Relaxed structures: NaGaO2

One point defect at a time was put into NaGaO2: O vacancy; H interstitial. The perfect cell has 28 atoms. Its lattice was held, and the atoms relaxed.

A neutral O vacancy in NaGaO2 (R-3m), 28-atom cell, relaxed in PBEsol (VASP):
{"group": "R3", "cell": {"a": 7.91, "c": 16.021}, "sites": [["Ga", "3a", 0, 0, 0.0002], ["Ga", "9b", 0.0491, 0.8107, 0.6668], ["Ga", "9b", 0.1471, 0.4338, 0.9997], ["Na", "3a", 0, 0, 0.5002], ["Na", "9b", 0.0479, 0.8061, 0.1659], ["Na", "9b", 0.1414, 0.4293, 0.5003], ["O", "3a", 0, 0, 0.7327], ["O", "9b", 0.0462, 0.8078, 0.9336], ["O", "9b", 0.0485, 0.8077, 0.4011], ["O", "9b", 0.1407, 0.4292, 0.7323], ["O", "9b", 0.1441, 0.4277, 0.267]]}

A neutral H interstitial in NaGaO2 (R-3m), 28-atom cell, relaxed in PBEsol (VASP):
29
Lattice="-1.5825 4.1188 -5.4689 4.6995 -0.6788 -5.1798 -2.5978 -3.7252 -5.3618" pbc="T T T"
O 0.376 -0.199 -11.744
Ga -1.201 0.585 -10.756
Ga 0.411 -1.906 -10.644
Ga 1.77 0.719 -10.624
O -2.783 1.374 -9.74
O 0.227 1.565 -9.668
O 0.492 -3.639 -9.563
O -1.151 -1.11 -9.639
O 3.145 1.779 -9.592
O 1.822 -0.95 -9.524
Na -1.319 2.269 -8.154
Na -2.723 -0.307 -8.097
Na -1.106 -2.776 -7.962
Na 1.856 -2.718 -7.984
Na 0.254 -0.164 -7.983
Na 3.232 0.153 -7.962
Na 1.585 2.537 -8.005
H 2.603 -1.339 -6.551
O -2.71 -2.018 -6.455
O 3.502 -1.765 -6.485
O -0.007 3.355 -6.487
O -1.348 0.641 -6.442
O 1.613 0.843 -6.354
O 0.311 -1.817 -6.338
Ga -2.577 -3.692 -5.36
Ga -1.32 -1.045 -5.355
Ga 0.03 1.68 -5.389
Ga 1.52 -0.759 -5.068
O 0.039 -0.017 -4.187
